Relaxed structures: KLi6BiO6

One point defect at a time was put into KLi6BiO6: Li vacancy; O vacancy. The perfect cell has 28 atoms. Its lattice was held, and the atoms relaxed.

A neutral Li vacancy in KLi6BiO6 (R-3m), 28-atom cell, spin-polarized, relaxed in r2SCAN (VASP):
27
Lattice="0 -4.8502 -4.8548 4.2004 -2.4251 4.8548 -4.2004 -2.4251 4.8548" pbc="T T T"
Bi 0.026 -4.85 -1.214
O -1.577 -5.746 -0.093
O 0.011 -3.036 -0.094
O 1.443 -5.786 0.007
Li 2.712 -4.904 1.092
Li 1.498 -7.221 1.224
Li -2.703 -4.904 1.203
Li -1.258 -2.425 1.214
Li 1.278 -2.425 1.214
Li -1.488 -7.222 1.336
O 0.062 -7.914 2.311
O 2.652 -3.324 2.334
O -2.758 -6.34 2.42
O -2.604 -3.325 2.353
O 2.624 -6.379 2.52
K -0.055 -5.012 2.516
O 0.011 -1.814 2.522
Li 1.277 -7.275 3.641
Li -2.746 -4.785 3.642
Li 2.787 -4.775 3.61
Li 1.455 -2.49 3.64
Li -1.413 -2.5 3.672
K -0.055 -9.538 4.766
O -1.549 -3.951 4.948
O 1.596 -3.95 4.929
O 0.062 -6.636 4.971
Bi 0.021 -4.85 6.068

A neutral Li vacancy in KLi6BiO6 (R-3m), 28-atom cell, spin-polarized, relaxed in PBEsol (VASP):
27
Lattice="0 -4.8626 -4.8644 4.2111 -2.4313 4.8644 -4.2111 -2.4313 4.8644" pbc="T T T"
Bi 0.018 -4.863 -1.216
O -1.578 -5.772 -0.085
O 0.011 -3.043 -0.093
O 1.436 -5.8 0.009
Li 2.716 -4.893 1.079
Li 1.49 -7.231 1.228
Li -2.722 -4.925 1.204
Li -1.263 -2.431 1.216
Li 1.299 -2.431 1.216
Li -1.495 -7.264 1.353
O 0.073 -7.942 2.326
O 2.664 -3.323 2.34
O -2.776 -6.356 2.423
O -2.604 -3.34 2.359
O 2.634 -6.384 2.518
K -0.071 -5.054 2.533
O 0.011 -1.82 2.525
Li 1.301 -7.294 3.648
Li -2.758 -4.796 3.649
Li 2.793 -4.773 3.613
Li 1.453 -2.498 3.647
Li -1.419 -2.521 3.684
K -0.071 -9.534 4.763
O 1.607 -3.954 4.937
O 0.073 -6.645 4.97
O -1.547 -3.971 4.956
Bi 0.035 -4.863 6.08

A neutral O vacancy in KLi6BiO6 (R-3m), 28-atom cell, relaxed in r2SCAN (VASP):
27
Lattice="0 -4.8502 -4.8548 4.2004 -2.4251 4.8548 -4.2004 -2.4251 4.8548" pbc="T T T"
Bi 0.067 -4.889 -1.092
O -1.73 -5.801 -0.122
O -0.042 -2.877 -0.122
Li -1.475 -7.155 1.177
Li -2.751 -4.959 1.195
Li -1.282 -2.414 1.195
Li 1.258 -2.42 1.177
Li 1.561 -7.413 1.42
Li 3 -4.921 1.42
O 0.003 -7.882 2.34
O -2.68 -3.303 2.296
O 2.627 -3.337 2.34
K -0.119 -4.781 2.426
O 2.695 -6.406 2.483
O -2.543 -6.306 2.507
O -0.011 -1.92 2.507
Li -1.205 -7.112 3.519
Li 1.356 -2.676 3.519
Li -2.809 -4.759 3.609
Li -1.483 -2.463 3.609
Li 1.3 -7.261 3.676
Li 2.738 -4.77 3.676
O -0.07 -6.668 4.93
O -1.565 -3.947 4.909
O 1.54 -3.881 4.93
K -4.106 -2.48 4.889
Bi -0.035 -4.83 6.05

A neutral O vacancy in KLi6BiO6 (R-3m), 28-atom cell, relaxed in PBEsol (VASP):
27
Lattice="0 -4.8626 -4.8644 4.2111 -2.4313 4.8644 -4.2111 -2.4313 4.8644" pbc="T T T"
Bi 0.057 -4.895 -1.107
O -1.736 -5.815 -0.118
O -0.044 -2.883 -0.118
Li -1.483 -7.173 1.177
Li -2.76 -4.969 1.204
Li -1.288 -2.419 1.204
Li 1.259 -2.423 1.177
Li 1.574 -7.446 1.432
Li 3.024 -4.934 1.432
O 0.006 -7.902 2.349
O -2.688 -3.311 2.302
O 2.635 -3.348 2.349
K -0.128 -4.789 2.405
O 2.7 -6.422 2.483
O -2.544 -6.322 2.515
O -0.009 -1.93 2.515
Li -1.204 -7.123 3.528
Li 1.355 -2.69 3.528
Li -2.817 -4.773 3.614
Li -1.486 -2.468 3.614
Li 1.309 -7.27 3.692
Li 2.739 -4.792 3.692
O -0.068 -6.685 4.942
O -1.572 -3.955 4.916
O 1.544 -3.892 4.942
K -4.113 -2.488 4.879
Bi -0.039 -4.84 6.062
